V2Ir3Hg (P4/mmm)

V2Ir3Hg was modelled from V2Ir3Zn (P4/mmm) by replacing Zn by Hg.

We optimised the atoms and lattice with plane-wave r2SCAN in VASP, keeping the symmetry. For comparison we relaxed it with PBEsol (VASP) and the machine-learned potential PET-OMAD-S.

Computing times, on virtual CPUs of a shared Intel Xeon server
Method | k-points | One run
r2SCAN (VASP) | 13×13×3 | not given
r2SCAN (GPAW) | 13×13×3 | 78 s on 8 CPUs
PBEsol (VASP) | 13×13×3 | not given
PET-OMAD-S | n/a | under 1 s on 1 CPU
One run is the wall time to compute the 6-atom cell from scratch, at fixed geometry with those k-points, plus any analysis of its bands, orbitals and charges, which differs between methods.

The density of states is a broadened average over interpolated bands, and can be 20% or more from the value at the Fermi level itself.

{"space_group": "P4/mmm (No. 123)", "abc_angstrom": [2.835, 2.835, 11.191], "angles": [90, 90, 90], "sites": [["V", "2g", 0, 0, 0.16], ["Hg", "1b", 0, 0, 0.5], ["Ir", "1c", 0.5, 0.5, 0], ["Ir", "2h", 0.5, 0.5, 0.2991]]}

At 0 K, PET-OMAD-S finds no imaginary vibration in a supercell of 24 atoms.

Method | Formation energy (eV/atom) | Volume per atom (Å³) | Bulk modulus (GPa) | Density of states at E_F (states/eV per atom)
r2SCAN | −0.299 | 14.99 | n/a | 0.91
PBEsol | −0.265 | 14.66 | n/a | 0.93
PET-OMAD-S | −0.262 | 14.55 | 226 | n/a

It has no band gap in r2SCAN, and the states at the Fermi level are mainly V d and Ir d.